Monoclinic PbGe9 from first principles

This crystal was built from PbSn9 (C2; itself made from Sn by substitution) by replacing Sn by Si, then replacing Si by Ge.

How was it computed?
We optimised the atoms and lattice with plane-wave PBEsol, keeping the symmetry. For comparison we relaxed it with the machine-learned potential PET-OMAD-S.

Computing times, on virtual CPUs of a shared Intel Xeon (Granite Rapids) server
Method | k-points | One run
PBEsol | 6×6×7 | 3.6 min on 2 CPUs
r2SCAN | 6×6×7 | 6.1 min on 1 CPU
PET-OMAD-S | n/a | under 1 s on 1 CPU
One run is the wall time to compute the 10-atom cell from scratch, at fixed geometry with those k-points, plus any analysis of its bands, orbitals and charges, which differs between methods.

The density of states is a broadened average over interpolated bands, and can be 20% or more from the value at the Fermi level itself.

Where are the atoms?
The crystal is monoclinic (C2). Its primitive cell in POSCAR format:
PbGe9
1.0
4.6946 -3.701 0.0227
4.6946 3.701 0.0227
-0.3054 0 5.667
Ge Pb
9 1
Direct
0.6451 0.9452 0.5552
0.0221 0.7721 0.3142
0.4582 0.7382 0.1896
0.8074 0.6578 0.8914
0.2618 0.5418 0.8104
0.6038 0.3962 0.5
0.0548 0.3549 0.4448
0.3422 0.1926 0.1086
0.2279 0.9779 0.6858
0.8268 0.1732 0

What does the calculation predict?
Method | Formation energy (eV/atom) | Volume per atom (Å³) | Density of states at E_F (states/eV per atom)
PBEsol | 0.181 | 19.70 | 0.36
PET-OMAD-S | 0.183 | 19.70 | n/a

It has no band gap in PBEsol, and the states at the Fermi level are mainly Ge p. The tight-binding model GFN1-xTB has no result, as it failed a test of convergence.

What is known of its stability?
At 0 K, PET-OMAD-S finds a vibration that is very soft or unstable. In PBEsol it is unstable against its elements.